Relaxed structures: KNiF3

In KNiF3, one Ni atom in 6 was replaced by Co, Cu or Au. All runs used one cell of 30 atoms, in which the atoms and the lattice relaxed.

Cu substituting for Ni in KNiF3 (Pm-3m), 1 in 6, spin-polarized, relaxed in PBE (Quantum ESPRESSO):
{"group": "I4/mmm", "cell": {"a": 5.744, "c": 24.339}, "sites": [["Cu", "2a", 0, 0, 0], ["F", "4e", 0, 0, 0.0838], ["F", "4e", 0, 0, 0.2498], ["F", "4e", 0, 0, 0.4158], ["F", "8h", 0.243, 0.243, 0.5], ["F", "16m", 0.2499, 0.2499, 0.1669], ["K", "4d", 0, 0.5, 0.25], ["K", "8g", 0, 0.5, 0.0834], ["Ni", "2b", 0, 0, 0.5], ["Ni", "4e", 0, 0, 0.1668], ["Ni", "4e", 0, 0, 0.3331]]}

Au substituting for Ni in KNiF3 (Pm-3m), 1 in 6, spin-polarized, relaxed in PBE (Quantum ESPRESSO):
{"group": "I4/m", "cell": {"a": 5.796, "c": 24.981}, "sites": [["Au", "2b", 0, 0, 0.5], ["F", "4e", 0, 0, 0.0865], ["F", "4e", 0, 0, 0.2492], ["F", "4e", 0, 0, 0.4076], ["F", "8h", 0.1696, 0.2818, 0], ["F", "16i", 0.2491, 0.7499, 0.1695], ["K", "4d", 0, 0.5, 0.25], ["K", "8g", 0, 0.5, 0.0891], ["Ni", "2a", 0, 0, 0], ["Ni", "4e", 0, 0, 0.1679], ["Ni", "4e", 0, 0, 0.3293]]}
